Relaxed structures: Pb2STe

Biaxial strain was applied to Pb2STe in the (11-20) plane. Positive strain is tensile. Indices refer to the conventional cell of the ordered crystal (R-3m). On the cubic axes of the simpler crystal in which S and Te aren't told apart, (11-20) is of the type {110}. The atoms and the rest of the lattice relaxed, so that the only stress is the imposed one.

Pb2STe (R-3m), relaxed in optB88-vdW (CP2K):
{"group": "R-3m", "cell": {"a": 4.495, "c": 22.056}, "sites": [["Pb", "6c", 0, 0, 0.2417], ["S", "3b", 0, 0, 0.5], ["Te", "3a", 0, 0, 0]]}

Pb2STe (R-3m), -0.5% biaxial strain in the (11-20) plane, relaxed in PBEsol (Quantum ESPRESSO):
{"group": "C2/m", "cell": {"a": 7.513, "b": 4.376, "c": 7.501, "beta": 109.5}, "sites": [["Pb", "4i", 0.2417, 0, 0.7237], ["S", "2d", 0, 0.5, 0.5], ["Te", "2a", 0, 0, 0]]}

Pb2STe (R-3m), -0.5% biaxial strain in the (11-20) plane, relaxed in optB88-vdW (CP2K):
{"group": "C2/m", "cell": {"a": 7.747, "b": 4.512, "c": 7.756, "beta": 109.45}, "sites": [["Pb", "4i", 0.2422, 0, 0.7249], ["S", "2d", 0, 0.5, 0.5], ["Te", "2a", 0, 0, 0]]}

Pb2STe (R-3m), +0.5% biaxial strain in the (11-20) plane, relaxed in PBEsol (Quantum ESPRESSO):
{"group": "C2/m", "cell": {"a": 7.588, "b": 4.343, "c": 7.576, "beta": 109.5}, "sites": [["Pb", "4i", 0.2408, 0, 0.724], ["S", "2d", 0, 0.5, 0.5], ["Te", "2a", 0, 0, 0]]}

Pb2STe (R-3m), +0.5% biaxial strain in the (11-20) plane, relaxed in optB88-vdW (CP2K):
{"group": "C2/m", "cell": {"a": 7.825, "b": 4.479, "c": 7.834, "beta": 109.45}, "sites": [["Pb", "4i", 0.2411, 0, 0.7251], ["S", "2d", 0, 0.5, 0.5], ["Te", "2a", 0, 0, 0]]}

Pb2STe (R-3m), +1% biaxial strain in the (11-20) plane, relaxed in PBEsol (Quantum ESPRESSO):
{"group": "C2/m", "cell": {"a": 7.626, "b": 4.327, "c": 7.614, "beta": 109.5}, "sites": [["Pb", "4i", 0.2404, 0, 0.7242], ["S", "2d", 0, 0.5, 0.5], ["Te", "2a", 0, 0, 0]]}

Pb2STe (R-3m), +1% biaxial strain in the (11-20) plane, relaxed in optB88-vdW (CP2K):
{"group": "C2/m", "cell": {"a": 7.864, "b": 4.463, "c": 7.873, "beta": 109.45}, "sites": [["Pb", "4i", 0.2405, 0, 0.7253], ["S", "2d", 0, 0.5, 0.5], ["Te", "2a", 0, 0, 0]]}

Pb2STe (R-3m), +1% biaxial strain in the (11-20) plane, other dimensions held, relaxed in PBEsol (Quantum ESPRESSO):
{"group": "C2/m", "cell": {"a": 7.626, "b": 4.359, "c": 7.614, "beta": 109.5}, "sites": [["Pb", "4i", 0.2408, 0, 0.7242], ["S", "2d", 0, 0.5, 0.5], ["Te", "2a", 0, 0, 0]]}

Pb2STe (R-3m), +1% biaxial strain in the (11-20) plane, other dimensions held, relaxed in optB88-vdW (CP2K):
{"group": "C2/m", "cell": {"a": 7.864, "b": 4.495, "c": 7.873, "beta": 109.45}, "sites": [["Pb", "4i", 0.241, 0, 0.7252], ["S", "2d", 0, 0.5, 0.5], ["Te", "2a", 0, 0, 0]]}
